Nb4AlSiN2 (P-6m2)

Nb4AlSiN2 was modelled from Ti4AlSiN2 (P-6m2) by replacing Ti by Nb.

Method
r2SCAN: meta-GGA DFT (our DFT code), gave the structure
PBEsol: plane-wave DFT (our DFT code), relaxed for itself

Computing times, on virtual CPUs of a shared AMD EPYC server
Method | k-points | One run
r2SCAN (our DFT code) | 14×14×3 | 64 s on 1 CPU
PBEsol (our DFT code) | 14×14×3 | 42 s on 1 CPU
v2-sregTM (VASP) | 14×14×3 | not given
r2SCAN+rVV10 (VASP) | 14×14×3 | not given
HSE06 (our DFT code) | 11×11×3 | 44 s on 4 CPUs
PBEsol+DMFT (w2dynamics) | 18×18×4 | not given
One run is the wall time to compute the 8-atom cell from scratch, at fixed geometry with those k-points, plus any analysis of its bands, orbitals and charges, which differs between methods. DMFT's k-points and times are for primitive cells, which can have fewer atoms, and one run covers its bands and all the iterations of its loop.

The resistivity is only the part that phonons cause in a perfect, ordered crystal, by the Boltzmann equation with harmonic phonons and no thermal expansion. In tests, half of 74 compounds measured 1.1 to 2 times r2SCAN's value, or 1.2 to 2.1 times PBEsol's, in part from their defects. A quarter measured more, carbides often several times as much, and a few about a third less than was computed. With a mean free path under about 3 nm a real metal's resistivity begins to saturate. That is left out, and may be why PBEsol puts titanium's and vanadium's about 25% high. Vanadium's is 60% high in r2SCAN, which makes its coupling too strong. The mean over directions is the inverse of the mean conductivity, and is near a polycrystal's value.

Structure
The crystal is hexagonal (P-6m2). Its primitive cell in JSON:
{"lattice_angstrom": [[3.0115, 0.0, 0.0], [-1.5057, 2.608, 0.0], [0.0, 0.0, 13.9419]], "species": ["N", "N", "Al", "Si", "Nb", "Nb", "Nb", "Nb"], "fractional": [[0.6667, 0.3333, 0.2577], [0.6667, 0.3333, 0.7423], [0.0, 0.0, 0.0], [0.3333, 0.6667, 0.5], [0.0, 0.0, 0.3534], [0.0, 0.0, 0.6466], [0.3333, 0.6667, 0.1617], [0.3333, 0.6667, 0.8383]]}

Stability
At 0 K, r2SCAN finds no imaginary vibration in a supercell of 400 atoms.

Properties
Method | Formation energy (eV/atom) | Volume per atom (Å³) | Resistivity from phonons at 300 K (mean over directions), in μΩ cm | Bulk modulus (GPa)
r2SCAN | −0.779 | 13.69 | 86.0 | n/a
PBEsol | −0.819 | 13.49 | 58.9 | 214

It has no band gap in r2SCAN, and the states at the Fermi level are mainly Nb d. It has none in HSE06 either. Dynamical mean-field theory (PBEsol+DMFT in w2dynamics; U = 3.1 eV and J = 0.48 eV on Nb d; a static U of 6 eV on N p) describes the paramagnet at 600 K. Such results depend on U and J, and some true Mott insulators stay metals. The paramagnet is a Fermi liquid. It has a mass enhancement of 1.1 and no large unscreened d moment.